Orthorhombic In2AlN2Sb from first principles

In2AlN2Sb was modelled from In2AlP2Sb (Imm2; itself made from InP by substitution) by replacing P by N.

Quantum ESPRESSO relaxed the cell in PBEsol, with PseudoDojo 0.4.1 norm-conserving PBEsol pseudopotentials, cutoffs of 90 Ry for the orbitals and 360 Ry for the density, and Gaussian smearing of 0.1 eV. A copy was also relaxed with the machine-learned potential PET-OMat-S.

Computing times, on virtual CPUs of a shared server
Method | k-points | One run
PBEsol (Quantum ESPRESSO) | 9×9×9 | 3.2 min on 8 CPUs
r2SCAN (VASP) | 9×9×9 | not given
PET-OMat-S | n/a | under 1 s on 1 CPU
One run is the wall time to compute the 6-atom cell from scratch, at fixed geometry with those k-points, plus any analysis of its bands, orbitals and charges, which differs between methods.

The density of states is a broadened average over interpolated bands, and can be 20% or more from the value at the Fermi level itself.

data_In2AlN2Sb
_symmetry_space_group_name_H-M 'Imm2'
_symmetry_Int_Tables_number 44
_cell_length_a 3.349
_cell_length_b 3.958
_cell_length_c 17.039
_cell_angle_alpha 90
_cell_angle_beta 90
_cell_angle_gamma 90
loop_
_atom_site_label
_atom_site_fract_x
_atom_site_fract_y
_atom_site_fract_z
Al1 0 0 0.2966
N1 0.5 0 0.243
N2 0 0.5 0.0972
In1 0 0 0.0382
In2 0 0 0.6766
Sb1 0 0.5 0.3984

Formation energy (eV/atom): PBEsol gives −0.054, PET-OMat-S gives −0.023
Volume per atom (Å³): PBEsol gives 18.82, PET-OMat-S gives 19.59
Density of states at E_F (states/eV per atom): PBEsol gives 0.25
Highest phonon at Γ (cm⁻¹): PET-OMat-S gives 632

It has no band gap in PBEsol.

At 0 K, local-orbital AM05 in the program SIESTA finds no imaginary vibration at the zone centre, though PET-OMat-S finds it unstable against strain.